Orthorhombic Zr2TaRuO8 from first principles

Zr2TaRuO8 was built from TiRuO4 (I41md; itself made from RuO2 by substitution) by replacing Ti by Zr, then replacing 50% of the Ru by Ta in an ordered pattern.

Method
The geometry is from PBEsol (VASP, 520 eV cutoff) under symmetry constraints. Single-point runs followed with SCAN (VASP). Values from the machine-learned potential SevenNet-0 follow a separate relaxation.

Computing times, on virtual CPUs of a shared server
Method | k-points | One run
PBEsol (VASP) | 7×7×7 | 3.9 min on 4 CPUs
SCAN (VASP) | 7×7×7 | 11 min on 4 CPUs
SevenNet-0 | n/a | under 1 s on 1 CPU
One run is the wall time to compute the 12-atom cell from scratch, at fixed geometry with those k-points, plus any analysis of its bands, orbitals and charges, which differs between methods.

The density of states is a broadened average over interpolated bands, and can be 20% or more from the value at the Fermi level itself. The orbitals' densities at the program's own Fermi level add up to more than the PBEsol density of states. Two such values in three are over 10% too low, and some by half. The spins were started parallel, and another order may lie lower.

Structure
data_Zr2TaRuO8
_symmetry_space_group_name_H-M 'Imm2'
_symmetry_Int_Tables_number 44
_cell_length_a 6.757
_cell_length_b 6.771
_cell_length_c 6.265
_cell_angle_alpha 90
_cell_angle_beta 90
_cell_angle_gamma 90
loop_
_atom_site_label
_atom_site_fract_x
_atom_site_fract_y
_atom_site_fract_z
O1 0.3077 0 0.7602
O2 0 0.2046 0.493
O3 0.3018 0 0.235
O4 0 0.1965 0.0061
Zr1 0 0 0.7517
Zr2 0 0.5 0.0032
Ta1 0.5 0 0.0058
Ru1 0 0 0.2506

Stability
At 0 K, SevenNet-0 finds no imaginary vibration at the zone centre.

Properties
Property | Method and value
Band gap (eV) | PBEsol gives 0.00, SCAN gives 0.41
Formation energy (eV/atom) | PBEsol gives −2.719, SevenNet-0 gives −2.635
Spin moment per atom (μB) | PBEsol gives 0.08, SCAN gives 0.08
Volume per atom (Å³) | PBEsol gives 11.94, SevenNet-0 gives 12.45
Bulk modulus (GPa) | SevenNet-0 gives 192
Density of states within 0.4 eV of E_F (states/eV per atom) | PBEsol gives 0.30

It has no band gap in PBEsol, and the states at the Fermi level are mainly Ru d.